Relaxed structures: Ti2VAlN2

In Ti2VAlN2, every Ti atom was replaced by Zr or Nb. Each began in the structure of Ti2VAlN2, and the atoms and the lattice relaxed within its symmetry.

Ti2VAlN2 (Imm2), relaxed in PBEsol:
{"group": "Imm2", "cell": {"a": 3.963, "b": 4.173, "c": 8.384}, "sites": [["Al", "2a", 0, 0, 0.2484], ["N", "2a", 0, 0, 0.0081], ["N", "2b", 0, 0.5, 0.2427], ["Ti", "2a", 0, 0, 0.7649], ["Ti", "2b", 0, 0.5, 0.0063], ["V", "2b", 0, 0.5, 0.4796]]}

Zr2VAlN2 (Imm2), relaxed in PBEsol:
{"group": "Imm2", "cell": {"a": 4.198, "b": 4.487, "c": 8.69}, "sites": [["Al", "2a", 0, 0, 0.2456], ["N", "2a", 0, 0, 0.0135], ["N", "2b", 0, 0.5, 0.2473], ["V", "2b", 0, 0.5, 0.479], ["Zr", "2a", 0, 0, 0.7624], ["Zr", "2b", 0, 0.5, 0.0023]]}

Nb2VAlN2 (Imm2), relaxed in PBEsol:
{"group": "Imm2", "cell": {"a": 4.089, "b": 4.321, "c": 8.357}, "sites": [["Al", "2a", 0, 0, 0.2539], ["N", "2a", 0, 0, 0.0179], ["N", "2b", 0, 0.5, 0.2427], ["Nb", "2a", 0, 0, 0.7625], ["Nb", "2b", 0, 0.5, 0.9948], ["V", "2b", 0, 0.5, 0.4781]]}

Zr2VAlN2 (Imm2), held on the lattice of Ti2VAlN2, relaxed in r2SCAN:
{"group": "Imm2", "cell": {"a": 3.984, "b": 4.175, "c": 8.46}, "sites": [["Al", "2a", 0, 0, 0.2479], ["N", "2a", 0, 0, 0.0167], ["N", "2b", 0, 0.5, 0.2453], ["V", "2b", 0, 0.5, 0.4856], ["Zr", "2a", 0, 0, 0.7576], ["Zr", "2b", 0, 0.5, 0.9969]]}

Zr2VAlN2 (Imm2), held on the lattice of Ti2VAlN2, relaxed in PBEsol:
{"group": "Imm2", "cell": {"a": 3.963, "b": 4.173, "c": 8.384}, "sites": [["Al", "2a", 0, 0, 0.2487], ["N", "2a", 0, 0, 0.0153], ["N", "2b", 0, 0.5, 0.2462], ["V", "2b", 0, 0.5, 0.486], ["Zr", "2a", 0, 0, 0.757], ["Zr", "2b", 0, 0.5, 0.9968]]}
